Computed properties of AgInOS (P21/c)

This crystal was modelled from CuGaOS (P21/c) by replacing Cu by Ag, then replacing Ga by In.

VASP relaxed the cell in PBEsol, with PBE PAW potentials (O, S, Ag, In_d), a 520 eV cutoff, Gaussian smearing of 0.02 eV. That geometry also served for G0W0@r2SCAN (VASP) and the hybrid HSE03 (VASP).

Computing times, on virtual CPUs of a shared Intel Xeon server
Method | k-points | One run
PBEsol (VASP) | 3×5×4 | 4.1 min on 2 CPUs
r2SCAN (VASP) | 3×5×4 | 2.7 min on 6 CPUs
HSE03 (VASP) | 2×3×3 | 6.8 min on 16 CPUs
HSE06 (VASP) | 2×3×3 | 14 min on 16 CPUs
G0W0@r2SCAN (VASP) | 1×2×2 | 14 min on 16 CPUs
evGW0@r2SCAN (VASP) | 1×2×2 | 14 min on 16 CPUs
One run is the wall time to compute the 16-atom cell from scratch, at fixed geometry with those k-points, plus any analysis of its bands, orbitals and charges, which differs between methods. Semilocal runs correct the energies, forces and stresses of HSE06 (VASP) for a coarse k-mesh, and a single run's time leaves them out.

An atom moved by 0.9 Å as the cell relaxed, so its bonds may not be those that it was built with. The G0W0@r2SCAN gap is rough, as its basis and k-mesh aren't fully converged. The formation energy's elemental references include the S8 molecule. Optical values are for the mean permittivity over polarisations, from direct transitions, broadened by 0.1 eV or more, and lack excitons, local fields and phonons. They have a k-mesh of their own (4×8×6), which can leave them a few per cent off. For G0W0@r2SCAN and HSE03 they come from the transitions of PBEsol, all moved by the difference between the direct gaps, which can jump by a few tenths of an eV where that gap changes its k-point or its bands. The onset of absorption is not the band gap. In tests on known crystals, it was typically 23% too low in PBEsol and 8% too low in r2SCAN. HSE03 is the screened hybrid HSE with about the range that was first printed for it, which is shorter than HSE06's. A review of the runs doubts the band gap and onset of strong absorption (10 per μm) from GAM (VASP), as this method may have relaxed the cell to another structure than the given one.

The crystal is monoclinic (P21/c). Its primitive cell in fractional coordinates:
a, b, c = 9.468, 5.636, 5.717 Å; α, β, γ = 90°, 88.47°, 90°
O 0.4939 0.7497 0.9998
O 0.5061 0.2503 0.0002
O 0.5061 0.2497 0.5002
O 0.4939 0.7503 0.4998
S 0.1512 0.0745 0.7858
S 0.8488 0.9255 0.2142
S 0.8488 0.5745 0.7142
S 0.1512 0.4255 0.2858
Ag 0.0997 0.7158 0.9991
Ag 0.9003 0.2842 0.0009
Ag 0.9003 0.2158 0.5009
Ag 0.0997 0.7842 0.4991
In 0.4023 0.4957 0.2539
In 0.5977 0.5043 0.7461
In 0.5977 0.9957 0.2461
In 0.4023 0.0043 0.7539

r2SCAN in the program VASP and the machine-learned potential MACE-MPA-0 relax the crystal into a higher symmetry, or very nearly so.

Band gap (eV): PBEsol gives 0.22, G0W0@r2SCAN gives 1.20, HSE03 gives 0.94
Formation energy (eV/atom): PBEsol gives −0.773
Volume per atom (Å³): PBEsol gives 19.06
Onset of strong absorption (10 per μm), in eV: PBEsol gives 2.45, G0W0@r2SCAN gives 2.82, HSE03 gives 2.86

The self-consistent evGW0@r2SCAN in the program VASP gives a band gap of 1.28 eV. GAM in the program VASP disagrees on the volume per atom, giving 21.53 Å³.